Relaxed structures: CdHgTe2

In CdHgTe2, every Te atom was replaced by S or Se. Each began in the structure of CdHgTe2, and the atoms and the lattice relaxed within its symmetry.

CdHgTe2 (P3m1), relaxed in PBEsol (ABINIT):
{"group": "P3m1", "cell": {"a": 4.599, "c": 22.631}, "sites": [["Cd", "1a", 0, 0, 0.1668], ["Cd", "1a", 0, 0, 0.8335], ["Cd", "1c", "2/3", "1/3", 0.3328], ["Hg", "1a", 0, 0, 0.4998], ["Hg", "1c", "2/3", "1/3", 0.0005], ["Hg", "1c", "2/3", "1/3", 0.6671], ["Te", "1a", 0, 0, 0.2915], ["Te", "1a", 0, 0, 0.6247], ["Te", "1a", 0, 0, 0.9582], ["Te", "1c", "2/3", "1/3", 0.1255], ["Te", "1c", "2/3", "1/3", 0.4576], ["Te", "1c", "2/3", "1/3", 0.7922]]}

CdHgS2 (P3m1), relaxed in PBEsol (ABINIT):
{"group": "P3m1", "cell": {"a": 4.147, "c": 20.235}, "sites": [["Cd", "1a", 0, 0, 0.1665], ["Cd", "1a", 0, 0, 0.8331], ["Cd", "1c", "2/3", "1/3", 0.3316], ["Hg", "1a", 0, 0, 0.4988], ["Hg", "1c", "2/3", "1/3", 0.0007], ["Hg", "1c", "2/3", "1/3", 0.6673], ["S", "1a", 0, 0, 0.2917], ["S", "1a", 0, 0, 0.6249], ["S", "1a", 0, 0, 0.9584], ["S", "1c", "2/3", "1/3", 0.1268], ["S", "1c", "2/3", "1/3", 0.4568], ["S", "1c", "2/3", "1/3", 0.7935]]}

CdHgSe2 (P3m1), relaxed in PBEsol (ABINIT):
{"group": "P3m1", "cell": {"a": 4.325, "c": 21.186}, "sites": [["Cd", "1a", 0, 0, 0.1667], ["Cd", "1a", 0, 0, 0.8334], ["Cd", "1c", "2/3", "1/3", 0.3318], ["Hg", "1a", 0, 0, 0.499], ["Hg", "1c", "2/3", "1/3", 0.0008], ["Hg", "1c", "2/3", "1/3", 0.6674], ["Se", "1a", 0, 0, 0.2916], ["Se", "1a", 0, 0, 0.6247], ["Se", "1a", 0, 0, 0.9583], ["Se", "1c", "2/3", "1/3", 0.1264], ["Se", "1c", "2/3", "1/3", 0.4569], ["Se", "1c", "2/3", "1/3", 0.793]]}
